Orthorhombic Zr4FeN2 from first principles

The starting structure is a calculated one from the Alexandria database (agm006052368).

Method
We optimised the atoms and lattice with plane-wave PBEsol in our DFT code, keeping the symmetry. We then ran the hybrid HSE06 (our DFT code), r2SCAN (VASP) and the hybrid HSEsol (our DFT code) on the result.

Computing times, on virtual CPUs of a shared AMD EPYC server
Method | k-points | One run
PBEsol (our DFT code) | 10×10×3 | 92 s on 2 CPUs
r2SCAN (VASP) | 10×10×3 | not given
HSEsol (our DFT code) | 6×6×2 | 2.2 min on 6 CPUs
HSE06 (our DFT code) | 10×10×3 | 2.1 min on 16 CPUs
One run is the wall time to compute the 14-atom cell from scratch, at fixed geometry with those k-points, plus any analysis of its bands, orbitals and charges, which differs between methods.

HSE06 tends to make a metal's bands too wide and its moments too large, so a GGA is often nearer to measurement. HSEsol is HSE06's screened hybrid on PBEsol in place of PBE. The density of states is a broadened average over interpolated bands, and can be 20% or more from the value at the Fermi level itself. The spins were started parallel.

Structure
The crystal is orthorhombic (Cmcm). Its primitive cell in fractional coordinates:
a, b, c = 5.685, 5.685, 11.554 Å; α, β, γ = 90°, 90°, 146.86°
N 0.6332 0.3668 0.0598
N 0.3668 0.6332 0.9402
N 0.3668 0.6332 0.5598
N 0.6332 0.3668 0.4402
Fe 0.8903 0.1097 0.25
Fe 0.1097 0.8903 0.75
Zr 0 0 0
Zr 0 0 0.5
Zr 0.5642 0.4358 0.25
Zr 0.4358 0.5642 0.75
Zr 0.7298 0.2702 0.6111
Zr 0.2702 0.7298 0.3889
Zr 0.2702 0.7298 0.1111
Zr 0.7298 0.2702 0.8889

Properties
Property | Method and value
Formation energy (eV/atom) | PBEsol gives −1.219
Spin moment per atom (μB) | PBEsol gives 0.01, HSE06 gives 0.16, r2SCAN gives 0.11, HSEsol gives 0.17
Volume per atom (Å³) | PBEsol gives 14.58
Density of states within 0.4 eV of E_F (states/eV per atom) | PBEsol gives 0.55, HSE06 gives 0.35, r2SCAN gives 0.47

It has no band gap in PBEsol, and the states at the Fermi level are mainly Zr d and Fe d. It has none in HSE06 either.